Relaxed structures: BaTiO3

A uniaxial stress strained BaTiO3 along [001]. Positive strain is tensile. The atoms and the rest of the lattice relaxed, so that the only stress is the imposed one.

BaTiO3 (Amm2), -1.5% uniaxial strain along [001], relaxed in PBEsol (VASP):
{"group": "Amm2", "cell": {"a": 3.983, "b": 5.677, "c": 5.621}, "sites": [["Ba", "2a", 0, 0, 0.0016], ["O", "2a", 0, 0, 0.4903], ["O", "4e", 0.5, 0.2461, 0.7372], ["Ti", "2b", 0.5, 0, 0.5137]]}

BaTiO3 (Amm2), -0.75% uniaxial strain along [001], relaxed in PBEsol (VASP):
{"group": "Amm2", "cell": {"a": 3.972, "b": 5.68, "c": 5.664}, "sites": [["Ba", "2a", 0, 0, 0.0025], ["O", "2a", 0, 0, 0.4892], ["O", "4e", 0.5, 0.2455, 0.7363], ["Ti", "2b", 0.5, 0, 0.5157]]}

BaTiO3 (Amm2), +0.75% uniaxial strain along [001], relaxed in PBEsol (VASP):
{"group": "Amm2", "cell": {"a": 3.95, "b": 5.689, "c": 5.749}, "sites": [["Ba", "2a", 0, 0, 0.0044], ["O", "2a", 0, 0, 0.4869], ["O", "4e", 0.5, 0.2441, 0.7347], ["Ti", "2b", 0.5, 0, 0.5193]]}

BaTiO3 (Amm2), +1.5% uniaxial strain along [001], relaxed in PBEsol (VASP):
{"group": "Amm2", "cell": {"a": 3.939, "b": 5.694, "c": 5.792}, "sites": [["Ba", "2a", 0, 0, 0.0054], ["O", "2a", 0, 0, 0.4857], ["O", "4e", 0.5, 0.2435, 0.734], ["Ti", "2b", 0.5, 0, 0.5209]]}

BaTiO3 (Amm2), +1.5% uniaxial strain along [001], other dimensions held, relaxed in PBEsol (VASP):
{"group": "Amm2", "cell": {"a": 3.961, "b": 5.684, "c": 5.792}, "sites": [["Ba", "2a", 0, 0, 0.0053], ["O", "2a", 0, 0, 0.4864], ["O", "4e", 0.5, 0.2438, 0.7337], ["Ti", "2b", 0.5, 0, 0.5207]]}
